Relaxed structures: In6Se5S

In In6Se5S, a fraction x of the Se atoms was replaced by Te. Every composition used one cell of 12 atoms with 5 of these sites, and the atoms and the lattice relaxed.

In6Se5S (Cm), relaxed in PBE+D3(BJ) (VASP):
{"group": "Cm", "cell": {"a": 11.843, "b": 4.111, "c": 13.43, "beta": 110.79}, "sites": [["In", "2a", 0.1144, 0, 0.3245], ["In", "2a", 0.1153, 0, 0.9876], ["In", "2a", 0.1154, 0, 0.6646], ["In", "2a", 0.3825, 0.5, 0.0001], ["In", "2a", 0.3845, 0.5, 0.6754], ["In", "2a", 0.3854, 0.5, 0.3402], ["S", "2a", 0.1556, 0.5, 0.8835], ["Se", "2a", 0.1523, 0.5, 0.5471], ["Se", "2a", 0.1537, 0.5, 0.2089], ["Se", "2a", 0.3464, 0, 0.4566], ["Se", "2a", 0.3472, 0, 0.7931], ["Se", "2a", 0.3474, 0, 0.1183]]}

In6Te2Se3S (Cm), relaxed in PBE+D3(BJ) (VASP):
{"group": "Cm", "cell": {"a": 11.96, "b": 4.212, "c": 13.804, "beta": 110.19}, "sites": [["In", "2a", 0.1119, 0, 0.9783], ["In", "2a", 0.1146, 0, 0.3227], ["In", "2a", 0.1163, 0, 0.6733], ["In", "2a", 0.3812, 0.5, 0.9912], ["In", "2a", 0.3855, 0.5, 0.3424], ["In", "2a", 0.3879, 0.5, 0.6847], ["S", "2a", 0.1559, 0.5, 0.8808], ["Se", "2a", 0.1548, 0.5, 0.2139], ["Se", "2a", 0.3458, 0, 0.4521], ["Se", "2a", 0.3465, 0, 0.7952], ["Te", "2a", 0.1502, 0.5, 0.5428], ["Te", "2a", 0.3495, 0, 0.1226]]}
